Relaxed structures: HfZrS3Te

In HfZrS3Te, one S atom in 18 (site 3 of 3) was replaced by Cl or Br. All runs used one cell of 36 atoms, in which the atoms and the lattice relaxed.

Cl substituting for S (site 3 of 3) in HfZrS3Te (P-3m1), 1 in 18, relaxed in r2SCAN+D3(BJ):
{"group": "P31m", "cell": {"a": 6.433, "c": 24.587}, "sites": [["Cl", "1a", 0, 0, 0.5581], ["Hf", "3c", 0, 0.3333, 0.1177], ["Hf", "3c", 0, 0.3334, 0.8815], ["S", "1a", 0, 0, 0.0609], ["S", "1a", 0, 0, 0.8245], ["S", "2b", "1/3", "2/3", 0.0609], ["S", "2b", "1/3", "2/3", 0.5603], ["S", "2b", "1/3", "2/3", 0.8243], ["S", "3c", 0, 0.6666, 0.4393], ["S", "3c", 0, 0.6666, 0.9383], ["S", "3c", 0, 0.6667, 0.1748], ["Te", "1a", 0, 0, 0.3054], ["Te", "2b", "1/3", "2/3", 0.3054], ["Te", "3c", 0, 0.6726, 0.6954], ["Zr", "3c", 0, 0.3333, 0.3845], ["Zr", "3c", 0, 0.35, 0.6183]]}

Cl substituting for S (site 3 of 3) in HfZrS3Te (P-3m1), 1 in 18, relaxed in rVV10:
{"group": "P31m", "cell": {"a": 6.493, "c": 24.545}, "sites": [["Cl", "1a", 0, 0, 0.5573], ["Hf", "3c", 0, 0.6666, 0.8821], ["Hf", "3c", 0, 0.6667, 0.1173], ["S", "1a", 0, 0, 0.0596], ["S", "1a", 0, 0, 0.824], ["S", "2b", "1/3", "2/3", 0.0596], ["S", "2b", "1/3", "2/3", 0.5593], ["S", "2b", "1/3", "2/3", 0.8237], ["S", "3c", 0, 0.3333, 0.1754], ["S", "3c", 0, 0.3334, 0.9397], ["S", "3c", 0, 0.3335, 0.4401], ["Te", "1a", 0, 0, 0.3038], ["Te", "2b", "1/3", "2/3", 0.3038], ["Te", "3c", 0, 0.3274, 0.6969], ["Zr", "3c", 0, 0.6493, 0.6181], ["Zr", "3c", 0, 0.6667, 0.3847]]}

Br substituting for S (site 3 of 3) in HfZrS3Te (P-3m1), 1 in 18, relaxed in r2SCAN+D3(BJ):
{"group": "P31m", "cell": {"a": 6.441, "c": 24.691}, "sites": [["Br", "1a", 0, 0, 0.4469], ["Hf", "3c", 0, 0.3333, 0.8827], ["Hf", "3c", 0, 0.3334, 0.1177], ["S", "1a", 0, 0, 0.1744], ["S", "1a", 0, 0, 0.9391], ["S", "2b", "1/3", "2/3", 0.1746], ["S", "2b", "1/3", "2/3", 0.4374], ["S", "2b", "1/3", "2/3", 0.9391], ["S", "3c", 0, 0.666, 0.5627], ["S", "3c", 0, 0.6666, 0.0613], ["S", "3c", 0, 0.6667, 0.826], ["Te", "1a", 0, 0, 0.6959], ["Te", "2b", "1/3", "2/3", 0.6959], ["Te", "3c", 0, 0.6739, 0.3029], ["Zr", "3c", 0, 0.3332, 0.6172], ["Zr", "3c", 0, 0.352, 0.3795]]}

Br substituting for S (site 3 of 3) in HfZrS3Te (P-3m1), 1 in 18, relaxed in rVV10:
{"group": "P31m", "cell": {"a": 6.501, "c": 24.652}, "sites": [["Br", "1a", 0, 0, 0.448], ["Hf", "3c", 0, "1/3", 0.8831], ["Hf", "3c", 0, 0.3334, 0.1171], ["S", "1a", 0, 0, 0.1748], ["S", "1a", 0, 0, 0.9404], ["S", "2b", "1/3", "2/3", 0.1751], ["S", "2b", "1/3", "2/3", 0.4384], ["S", "2b", "1/3", "2/3", 0.9404], ["S", "3c", 0, 0.6659, 0.562], ["S", "3c", 0, 0.6665, 0.0598], ["S", "3c", 0, 0.6667, 0.8253], ["Te", "1a", 0, 0, 0.6975], ["Te", "2b", "1/3", "2/3", 0.6975], ["Te", "3c", 0, 0.6739, 0.3014], ["Zr", "3c", 0, 0.3332, 0.6171], ["Zr", "3c", 0, 0.3527, 0.3797]]}
